Relaxed structures: Cs2BrClF2

One point defect at a time was put into Cs2BrClF2: F vacancy (next to 1 Cl and 5 Cs); Cl vacancy; Br vacancy. The perfect cell has 30 atoms. Its lattice was held, and the atoms relaxed.

Cs2BrClF2 (I4mm), relaxed in r2SCAN:
{"group": "I4mm", "cell": {"a": 4.266, "c": 19.812}, "sites": [["Br", "2a", 0, 0, 0.3908], ["Cl", "2a", 0, 0, 0.2771], ["Cs", "2a", 0, 0, 0.0008], ["Cs", "2a", 0, 0, 0.6671], ["F", "2a", 0, 0, 0.1418], ["F", "2a", 0, 0, 0.5061]]}

Cs2BrClF2 (I4mm), relaxed in PBEsol:
{"group": "I4mm", "cell": {"a": 4.242, "c": 19.382}, "sites": [["Br", "2a", 0, 0, 0.3913], ["Cl", "2a", 0, 0, 0.2747], ["Cs", "2a", 0, 0, 0.6685], ["Cs", "2a", 0, 0, 0.9993], ["F", "2a", 0, 0, 0.1419], ["F", "2a", 0, 0, 0.5078]]}

A neutral F vacancy (next to 1 Cl and 5 Cs) in Cs2BrClF2 (I4mm), 30-atom cell, spin-polarized, relaxed in r2SCAN:
{"group": "I4", "cell": {"a": 9.538, "c": 19.812}, "sites": [["Br", "2a", 0, 0, 0.2418], ["Br", "8c", 0.0957, 0.2947, 0.7039], ["Cl", "2a", 0, 0, 0.3834], ["Cl", "8c", 0.1056, 0.2959, 0.8176], ["Cs", "2a", 0, 0, 0.5865], ["Cs", "2a", 0, 0, 0.9294], ["Cs", "8c", 0.094, 0.2854, 0.1013], ["Cs", "8c", 0.1097, 0.3259, 0.4302], ["F", "2a", 0, 0, 0.0745], ["F", "8c", 0.0918, 0.2962, 0.5903], ["F", "8c", 0.114, 0.3004, 0.9588]]}

A neutral F vacancy (next to 1 Cl and 5 Cs) in Cs2BrClF2 (I4mm), 30-atom cell, spin-polarized, relaxed in PBEsol:
{"group": "I4", "cell": {"a": 9.485, "c": 19.382}, "sites": [["Br", "2a", 0, 0, 0.0358], ["Br", "8c", 0.0961, 0.2959, 0.5042], ["Cl", "2a", 0, 0, 0.1788], ["Cl", "8c", 0.1046, 0.2971, 0.6206], ["Cs", "2a", 0, 0, 0.3949], ["Cs", "2a", 0, 0, 0.7284], ["Cs", "8c", 0.0942, 0.2852, 0.9023], ["Cs", "8c", 0.109, 0.3233, 0.2288], ["F", "2a", 0, 0, 0.8751], ["F", "8c", 0.0925, 0.2958, 0.389], ["F", "8c", 0.1114, 0.3002, 0.7578]]}

A neutral Cl vacancy in Cs2BrClF2 (I4mm), 30-atom cell, spin-polarized, relaxed in r2SCAN:
{"group": "I4", "cell": {"a": 9.538, "c": 19.812}, "sites": [["Br", "2a", 0, 0, 0.2107], ["Br", "8c", 0.0988, 0.2989, 0.709], ["Cl", "8c", 0.1002, 0.3, 0.8227], ["Cs", "2a", 0, 0, 0.5963], ["Cs", "2a", 0, 0, 0.9319], ["Cs", "8c", 0.0992, 0.2987, 0.1005], ["Cs", "8c", 0.0996, 0.2991, 0.4335], ["F", "2a", 0, 0, 0.0892], ["F", "2a", 0, 0, 0.4545], ["F", "8c", 0.0989, 0.2994, 0.5939], ["F", "8c", 0.1004, 0.3006, 0.9589]]}

A neutral Cl vacancy in Cs2BrClF2 (I4mm), 30-atom cell, spin-polarized, relaxed in PBEsol:
{"group": "I4", "cell": {"a": 9.485, "c": 19.382}, "sites": [["Br", "2a", 0, 0, 0.0084], ["Br", "8c", 0.0998, 0.2998, 0.5087], ["Cl", "8c", 0.1014, 0.3011, 0.6253], ["Cs", "2a", 0, 0, 0.3984], ["Cs", "2a", 0, 0, 0.73], ["Cs", "8c", 0.0993, 0.2987, 0.2329], ["Cs", "8c", 0.0995, 0.299, 0.9018], ["F", "2a", 0, 0, 0.255], ["F", "2a", 0, 0, 0.8863], ["F", "8c", 0.0991, 0.2996, 0.3923], ["F", "8c", 0.1007, 0.3008, 0.7586]]}

A neutral Cl vacancy in Cs2BrClF2 (I4mm), 30-atom cell, spin-polarized, relaxed in HSE06:
{"group": "I4", "cell": {"a": 9.604, "c": 20.361}, "sites": [["Br", "2a", 0, 0, 0.0048], ["Br", "8c", 0.1004, 0.2991, 0.5082], ["Cl", "8c", 0.1029, 0.3006, 0.6173], ["Cs", "2a", 0, 0, 0.3953], ["Cs", "2a", 0, 0, 0.7332], ["Cs", "8c", 0.0991, 0.299, 0.8991], ["Cs", "8c", 0.1004, 0.3009, 0.2344], ["F", "2a", 0, 0, 0.2571], ["F", "2a", 0, 0, 0.8884], ["F", "8c", 0.0988, 0.2987, 0.3986], ["F", "8c", 0.1015, 0.3018, 0.7618]]}

A neutral Br vacancy in Cs2BrClF2 (I4mm), 30-atom cell, spin-polarized, relaxed in r2SCAN:
{"group": "I4", "cell": {"a": 9.538, "c": 19.812}, "sites": [["Br", "8c", 0.0975, 0.3005, 0.7082], ["Cl", "2a", 0, 0, 0.3408], ["Cl", "8c", 0.1008, 0.3006, 0.8221], ["Cs", "2a", 0, 0, 0.6005], ["Cs", "2a", 0, 0, 0.9324], ["Cs", "8c", 0.0963, 0.2882, 0.1], ["Cs", "8c", 0.1034, 0.3087, 0.4327], ["F", "2a", 0, 0, 0.081], ["F", "2a", 0, 0, 0.4557], ["F", "8c", 0.0957, 0.2997, 0.594], ["F", "8c", 0.1041, 0.3024, 0.9588]]}

A neutral Br vacancy in Cs2BrClF2 (I4mm), 30-atom cell, spin-polarized, relaxed in PBEsol:
{"group": "I4", "cell": {"a": 9.485, "c": 19.382}, "sites": [["Br", "8c", 0.0978, 0.3006, 0.5076], ["Cl", "2a", 0, 0, 0.1417], ["Cl", "8c", 0.1011, 0.301, 0.6242], ["Cs", "2a", 0, 0, 0.4024], ["Cs", "2a", 0, 0, 0.7319], ["Cs", "8c", 0.096, 0.288, 0.9011], ["Cs", "8c", 0.1031, 0.308, 0.2315], ["F", "2a", 0, 0, 0.2572], ["F", "2a", 0, 0, 0.8812], ["F", "8c", 0.0958, 0.2993, 0.392], ["F", "8c", 0.1038, 0.3027, 0.7584]]}

A neutral Br vacancy in Cs2BrClF2 (I4mm), 30-atom cell, spin-polarized, relaxed in HSE06:
{"group": "I4", "cell": {"a": 9.604, "c": 20.361}, "sites": [["Br", "8c", 0.0989, 0.3004, 0.5066], ["Cl", "2a", 0, 0, 0.1482], ["Cl", "8c", 0.102, 0.301, 0.6159], ["Cs", "2a", 0, 0, 0.3994], ["Cs", "2a", 0, 0, 0.7341], ["Cs", "8c", 0.0956, 0.2879, 0.8983], ["Cs", "8c", 0.105, 0.3108, 0.2333], ["F", "2a", 0, 0, 0.2581], ["F", "2a", 0, 0, 0.8798], ["F", "8c", 0.0964, 0.2988, 0.3978], ["F", "8c", 0.1044, 0.3037, 0.7616]]}
